Relaxed structures: CdF2

In CdF2, a fraction x of the Cd atoms was replaced by Ba. Every composition used one cell of 12 atoms with 4 of these sites, and the atoms and the lattice relaxed.

CdF2 (Fm-3m), relaxed in BLYP+D3 (SIESTA):
{"group": "Fm-3m", "cell": {"a": 5.505}, "sites": [["Cd", "4a", 0, 0, 0], ["F", "8c", 0.25, 0.25, 0.25]]}

BaCd3F8 (Pm-3m), unstable to distortion according to a learned potential, relaxed in LDA (Quantum ESPRESSO):
{"group": "Pm-3m", "cell": {"a": 5.506}, "sites": [["Ba", "1a", 0, 0, 0], ["Cd", "3c", 0, 0.5, 0.5], ["F", "8g", 0.2655, 0.2655, 0.2655]]}

BaCdF4 (P4/mmm), relaxed in PBEsol (VASP):
{"group": "P4/mmm", "cell": {"a": 4.034, "c": 5.887}, "sites": [["Ba", "1a", 0, 0, 0], ["Cd", "1d", 0.5, 0.5, 0.5], ["F", "4i", 0, 0.5, 0.2775]]}

BaCdF4 (P4/mmm), relaxed in LDA (Quantum ESPRESSO):
{"group": "P4/mmm", "cell": {"a": 3.971, "c": 5.844}, "sites": [["Ba", "1a", 0, 0, 0], ["Cd", "1d", 0.5, 0.5, 0.5], ["F", "4i", 0, 0.5, 0.2808]]}

Ba3CdF8 (Pm-3m), unstable to distortion according to a learned potential, relaxed in PBEsol (VASP):
{"group": "Pm-3m", "cell": {"a": 5.947}, "sites": [["Ba", "3d", 0, 0, 0.5], ["Cd", "1b", 0.5, 0.5, 0.5], ["F", "8g", 0.2642, 0.2642, 0.2642]]}

Ba3CdF8 (Pm-3m), unstable to distortion according to a learned potential, relaxed in LDA (Quantum ESPRESSO):
{"group": "Pm-3m", "cell": {"a": 5.884}, "sites": [["Ba", "3d", 0, 0, 0.5], ["Cd", "1b", 0.5, 0.5, 0.5], ["F", "8g", 0.266, 0.266, 0.266]]}

BaF2 (Fm-3m), relaxed in BLYP+D3 (SIESTA):
{"group": "Fm-3m", "cell": {"a": 6.259}, "sites": [["Ba", "4a", 0, 0, 0], ["F", "8c", 0.25, 0.25, 0.25]]}
